Mo4Pd5Pt3 (C2)

This crystal was modelled from MoPt2 (Immm) by replacing 62.5% of the Pt by Pd in an ordered pattern.

The geometry is from r2SCAN (VASP, 450 eV cutoff) under symmetry constraints. Values from PBEsol (GPAW) and the machine-learned potential SevenNet-0 follow a separate relaxation.

Computing times, on virtual CPUs of a shared Intel Xeon server
Method | k-points | One run
r2SCAN (VASP) | 7×5×5 | not given
r2SCAN (GPAW) | 7×5×5 | 6.5 min on 8 CPUs
PBEsol (GPAW) | 7×5×5 | 2.2 min on 8 CPUs
rMS-RPBEl (VASP) | 7×5×5 | not given
TPSS (VASP) | 7×5×5 | not given
SevenNet-0 | n/a | under 1 s on 1 CPU
One run is the wall time to compute the 12-atom cell from scratch, at fixed geometry with those k-points, plus any analysis of its bands, orbitals and charges, which differs between methods.

The density of states is a broadened average over interpolated bands, and can be 20% or more from the value at the Fermi level itself.

The crystal is monoclinic (C2). Its primitive cell in extended XYZ format, in Å:
12
Lattice="-2.7584 3.9429 0 4.1371 1.9711 -4.1302 -4.1371 -1.9711 -4.1302" pbc="T T T"
Mo -2.766 3.934 -8.232
Mo 1.379 1.971 -4.149
Mo -1.371 1.981 -4.102
Mo -4.137 1.972 -4.18
Pt -1.378 1.959 -1.341
Pt -0.001 0.013 -5.471
Pt 0 3.943 -2.79
Pd 0 3.943 -5.514
Pd -2.758 0 -5.491
Pd -2.764 3.936 -2.755
Pd -2.758 0 -2.781
Pd -1.374 1.978 -6.885

Property | r2SCAN | PBEsol | SevenNet-0
Formation energy (eV/atom) | −0.221 | −0.251 | −0.275
Volume per atom (Å³) | 14.97 | 14.66 | 15.30
Density of states within 0.4 eV of E_F (states/eV per atom) | 0.62 | 0.64 | n/a

It has no band gap in r2SCAN, and the states at the Fermi level are mainly Mo d and Pd d.

At 0 K, SevenNet-0 finds it unstable, with imaginary vibration at the zone centre (down to 107i cm⁻¹). Its r2SCAN energy of mixing from MoPt2 and MoPd2 in the Immm structure is −20 meV/atom.